Relaxed structures: BaSrMg4

One point defect at a time was put into BaSrMg4: Sr vacancy; Ba vacancy; Ba interstitial. The perfect cell has 24 atoms. Its lattice was held, and the atoms relaxed.

BaSrMg4 (F-43m), relaxed in r2SCAN:
{"group": "F-43m", "cell": {"a": 9.233}, "sites": [["Ba", "4a", 0, 0, 0], ["Mg", "16e", 0.1246, 0.1246, 0.6246], ["Sr", "4c", 0.25, 0.25, 0.25]]}

BaSrMg4 (F-43m), relaxed in PBEsol:
{"group": "F-43m", "cell": {"a": 9.115}, "sites": [["Ba", "4a", 0, 0, 0], ["Mg", "16e", 0.1248, 0.1248, 0.6248], ["Sr", "4c", 0.25, 0.25, 0.25]]}

BaSrMg4 (F-43m), relaxed in r2SCAN+SOC:
{"group": "F-43m", "cell": {"a": 9.231}, "sites": [["Ba", "4a", 0, 0, 0], ["Mg", "16e", 0.1246, 0.1246, 0.6246], ["Sr", "4c", 0.25, 0.25, 0.25]]}

A neutral Sr vacancy in BaSrMg4 (F-43m), 24-atom cell, relaxed in r2SCAN:
{"group": "P-43m", "cell": {"a": 9.233}, "sites": [["Ba", "4e", 0.2359, 0.2359, 0.7641], ["Mg", "4e", 0.3766, 0.3766, 0.3766], ["Mg", "12i", 0.1309, 0.1309, 0.3821], ["Sr", "3c", 0, 0.5, 0.5]]}

A neutral Sr vacancy in BaSrMg4 (F-43m), 24-atom cell, relaxed in PBEsol:
{"group": "P-43m", "cell": {"a": 9.115}, "sites": [["Ba", "4e", 0.2384, 0.2384, 0.7616], ["Mg", "4e", 0.3764, 0.3764, 0.3764], ["Mg", "12i", 0.1297, 0.1297, 0.3807], ["Sr", "3c", 0, 0.5, 0.5]]}

A neutral Sr vacancy in BaSrMg4 (F-43m), 24-atom cell, relaxed in r2SCAN+SOC:
{"group": "P-43m", "cell": {"a": 9.231}, "sites": [["Ba", "4e", 0.2359, 0.2359, 0.7641], ["Mg", "4e", 0.3766, 0.3766, 0.3766], ["Mg", "12i", 0.131, 0.131, 0.3821], ["Sr", "3c", 0, 0.5, 0.5]]}

A neutral Ba vacancy in BaSrMg4 (F-43m), 24-atom cell, relaxed in r2SCAN:
{"group": "P-43m", "cell": {"a": 9.233}, "sites": [["Ba", "3c", 0, 0.5, 0.5], ["Mg", "4e", 0.3763, 0.3763, 0.6237], ["Mg", "12i", 0.1271, 0.1271, 0.6209], ["Sr", "4e", 0.2374, 0.2374, 0.2374]]}

A neutral Ba vacancy in BaSrMg4 (F-43m), 24-atom cell, relaxed in PBEsol:
{"group": "P-43m", "cell": {"a": 9.115}, "sites": [["Ba", "3c", 0, 0.5, 0.5], ["Mg", "4e", 0.3763, 0.3763, 0.6237], ["Mg", "12i", 0.1271, 0.1271, 0.6214], ["Sr", "4e", 0.2381, 0.2381, 0.2381]]}

A neutral Ba vacancy in BaSrMg4 (F-43m), 24-atom cell, relaxed in r2SCAN+SOC:
{"group": "P-43m", "cell": {"a": 9.231}, "sites": [["Ba", "3c", 0, 0.5, 0.5], ["Mg", "4e", 0.3763, 0.3763, 0.6237], ["Mg", "12i", 0.1271, 0.1271, 0.6209], ["Sr", "4e", 0.2374, 0.2374, 0.2374]]}

A neutral Ba interstitial in BaSrMg4 (F-43m), 24-atom cell, relaxed in r2SCAN:
25
Lattice="0 -9.2327 0 -9.2327 0 0 0 0 -9.2327" pbc="T T T"
Mg -5.701 -8.003 -8.154
Mg -8.003 -5.701 -8.154
Mg -1.176 -3.478 -8.154
Mg -3.478 -1.176 -8.154
Ba -4.589 -4.589 -7.766
Sr -2.104 -7.075 -7.177
Sr -7.075 -2.104 -7.177
Mg -8.092 -8.092 -5.879
Mg -1.087 -1.087 -5.879
Mg -6.002 -6.002 -5.285
Mg -3.177 -3.177 -5.285
Ba -4.589 -9.206 -4.701
Ba -9.206 -4.589 -4.701
Mg -3.177 -6.002 -4.117
Mg -6.002 -3.177 -4.117
Mg -1.087 -8.092 -3.522
Mg -8.092 -1.087 -3.522
Sr -7.075 -7.075 -2.225
Sr -2.104 -2.104 -2.225
Ba -4.589 -4.589 -1.636
Mg -3.478 -8.003 -1.248
Mg -1.176 -5.701 -1.248
Mg -8.003 -3.478 -1.248
Mg -5.701 -1.176 -1.248
Ba -9.206 -9.206 -0.085

A neutral Ba interstitial in BaSrMg4 (F-43m), 24-atom cell, relaxed in PBEsol:
25
Lattice="0 -9.1153 0 -9.1153 0 0 0 0 -9.1153" pbc="T T T"
Mg -5.627 -7.896 -8.045
Mg -7.896 -5.627 -8.045
Mg -1.166 -3.435 -8.045
Mg -3.435 -1.166 -8.045
Ba -4.531 -4.531 -7.671
Sr -2.078 -6.984 -7.093
Sr -6.984 -2.078 -7.093
Mg -7.994 -7.994 -5.812
Mg -1.069 -1.069 -5.812
Mg -5.932 -5.932 -5.213
Mg -3.131 -3.131 -5.211
Ba -4.531 -9.089 -4.641
Ba -9.089 -4.531 -4.641
Mg -3.132 -5.932 -4.07
Mg -5.932 -3.132 -4.07
Mg -1.068 -7.993 -3.471
Mg -7.993 -1.068 -3.471
Sr -6.983 -6.983 -2.189
Sr -2.078 -2.078 -2.189
Ba -4.53 -4.53 -1.61
Mg -3.435 -7.896 -1.237
Mg -1.166 -5.627 -1.237
Mg -7.896 -3.435 -1.237
Mg -5.627 -1.166 -1.237
Ba -9.088 -9.088 -0.084

A neutral Ba interstitial in BaSrMg4 (F-43m), 24-atom cell, relaxed in r2SCAN+SOC:
{"group": "P-42m", "cell": {"a": 9.231, "c": 9.231}, "sites": [["Ba", "1d", 0.5, 0.5, 0], ["Ba", "2f", 0, 0.5, 0.5], ["Ba", "2g", 0, 0, 0.1681], ["Mg", "4n", 0.153, 0.153, 0.5632], ["Mg", "4n", 0.3794, 0.3794, 0.6276], ["Mg", "8o", 0.1204, 0.3697, 0.874], ["Sr", "4n", 0.2693, 0.2693, 0.2318]]}
